Relaxed structures: Ag2ZnSiS2Se2

In Ag2ZnSiS2Se2, a fraction x of the Zn atoms was replaced by Cd. Every composition used one cell of 16 atoms with 2 of these sites, and the atoms and the lattice relaxed.

Ag2ZnSiS2Se2 (P1), relaxed in HSE06 (VASP):
16
Lattice="-6.6832 -2.7136 -0.2773 -4.306 2.7137 -5.1632 2.3774 -5.4276 -4.8861" pbc="T T T"
Se -3.801 -3.937 -9.349
Ag -5.948 -5.406 -8.799
S -8.129 -4.132 -8.462
Si -3.117 -2.619 -7.607
S -4.789 -1.42 -7.029
Ag -6.971 -2.693 -6.689
Se -9.117 -1.223 -6.141
Se -2.433 -3.937 -5.864
Zn -4.306 -5.434 -5.164
Zn -4.306 -0.007 -5.164
Se -6.178 -3.937 -4.463
Ag -1.642 -2.692 -3.636
S -3.823 -1.418 -3.299
Si -5.494 -2.619 -2.721
S -7.166 -1.42 -2.143
Ag -2.665 0.02 -1.526

Ag2ZnSiS2Se2 (P1), relaxed in PBEsol (VASP):
16
Lattice="-6.5605 -2.6807 -0.2332 -4.1962 2.681 -5.0869 2.3645 -5.3615 -4.8534" pbc="T T T"
Se -3.718 -3.904 -9.271
Ag -5.806 -5.348 -8.628
S -7.899 -4.066 -8.343
Si -3.014 -2.594 -7.514
S -4.689 -1.386 -6.917
Ag -6.783 -2.668 -6.631
Se -8.87 -1.222 -5.989
Se -2.31 -3.903 -5.756
Zn -4.196 -5.347 -5.087
Zn -4.196 0.015 -5.087
Se -6.082 -3.904 -4.418
Ag -1.61 -2.668 -3.541
S -3.703 -1.386 -3.257
Si -5.378 -2.594 -2.66
S -7.054 -1.386 -2.064
Ag -2.587 0.013 -1.544

Ag2ZnSiS2Se2 (P1), relaxed in r2SCAN (VASP):
16
Lattice="-6.6818 -2.6875 -0.2875 -4.3135 2.6873 -5.1464 2.3687 -5.3762 -4.8601" pbc="T T T"
Se -3.832 -3.909 -9.328
Ag -5.984 -5.356 -8.712
S -8.142 -4.085 -8.455
Si -3.127 -2.604 -7.577
S -4.799 -1.401 -6.988
Ag -6.958 -2.67 -6.725
Se -9.107 -1.219 -6.111
Se -2.425 -3.907 -5.824
Zn -4.314 -5.367 -5.152
Zn -4.314 0.008 -5.151
Se -6.2 -3.908 -4.469
Ag -1.671 -2.668 -3.565
S -3.828 -1.397 -3.307
Si -5.496 -2.604 -2.718
S -7.167 -1.401 -2.129
Ag -2.644 0.018 -1.578

Ag4ZnCdSi2S4Se4 (P1), relaxed in PBEsol (VASP):
16
Lattice="-6.4992 -2.7409 -0.1496 -4.0926 2.7441 -5.1073 2.4162 -5.5002 -4.97" pbc="T T T"
Se -3.731 -3.934 -9.367
Ag -5.686 -5.539 -8.592
S -7.76 -4.207 -8.375
Si -2.961 -2.659 -7.633
S -4.651 -1.485 -7.072
Ag -6.654 -2.888 -6.612
Se -8.562 -1.192 -5.962
Se -2.238 -3.98 -5.877
Zn -4.06 -5.483 -5.101
Cd -4.122 0.065 -5.129
Se -5.906 -3.987 -4.359
Ag -1.487 -2.734 -3.714
S -3.536 -1.454 -3.171
Si -5.212 -2.646 -2.595
S -6.894 -1.431 -1.978
Ag -2.537 0.133 -1.535

Ag4ZnCdSi2S4Se4 (P1), relaxed in r2SCAN (VASP):
16
Lattice="-6.6146 -2.752 -0.1999 -4.2033 2.7553 -5.1711 2.4198 -5.52 -4.9812" pbc="T T T"
Se -3.846 -3.938 -9.435
Ag -5.861 -5.556 -8.668
S -7.999 -4.231 -8.493
Si -3.08 -2.668 -7.707
S -4.762 -1.5 -7.147
Ag -6.824 -2.921 -6.704
Se -8.779 -1.187 -6.083
Se -2.352 -3.983 -5.956
Zn -4.169 -5.506 -5.164
Cd -4.233 0.066 -5.193
Se -6.013 -3.993 -4.404
Ag -1.537 -2.742 -3.755
S -3.65 -1.467 -3.22
Si -5.315 -2.658 -2.647
S -6.994 -1.446 -2.04
Ag -2.59 0.156 -1.572

Ag2CdSiS2Se2 (P1), relaxed in HSE06 (VASP):
16
Lattice="-6.5558 -2.8446 -0.0916 -4.0792 2.8443 -5.2171 2.4784 -5.6921 -5.1282" pbc="T T T"
Se -3.56 -4.047 -9.515
Ag -5.575 -5.702 -8.955
S -7.709 -4.405 -8.437
Si -2.839 -2.74 -7.782
S -4.526 -1.563 -7.219
Ag -6.663 -2.858 -6.698
Se -8.674 -1.199 -6.138
Se -2.117 -4.045 -6.047
Cd -4.078 -5.663 -5.222
Cd -4.079 0.027 -5.221
Se -6.037 -4.045 -4.388
Ag -1.496 -2.856 -3.737
S -3.631 -1.559 -3.219
Si -5.316 -2.739 -2.655
S -7.004 -1.561 -2.092
Ag -2.585 -0.012 -1.479

Ag2CdSiS2Se2 (P1), relaxed in PBEsol (VASP):
16
Lattice="-6.4114 -2.8233 -0.0344 -3.9452 2.8237 -5.1354 2.4669 -5.6466 -5.1002" pbc="T T T"
Se -3.462 -4.024 -9.421
Ag -5.395 -5.685 -8.793
S -7.431 -4.355 -8.31
Si -2.712 -2.712 -7.686
S -4.404 -1.533 -7.096
Ag -6.44 -2.863 -6.61
Se -1.96 -4.022 -5.95
Se -8.372 -1.199 -5.985
Cd -3.944 -5.577 -5.136
Cd -3.944 0.07 -5.136
Se -5.929 -4.024 -4.32
Ag -1.451 -2.862 -3.658
S -3.486 -1.532 -3.175
Si -5.178 -2.712 -2.585
S -6.871 -1.533 -1.995
Ag -2.495 -0.04 -1.475

Ag2CdSiS2Se2 (started in P1), relaxed in r2SCAN (VASP):
{"group": "C2", "cell": {"a": 13.033, "b": 5.678, "c": 5.69, "beta": 115.1}, "sites": [["Ag", "4c", 0.2497, 0.9919, 0.7879], ["Cd", "2b", 0, 0.5137, 0.5], ["S", "4c", 0.1066, 0.2268, 0.8815], ["Se", "4c", 0.1212, 0.7898, 0.3338], ["Si", "2a", 0, 0.0197, 0]]}
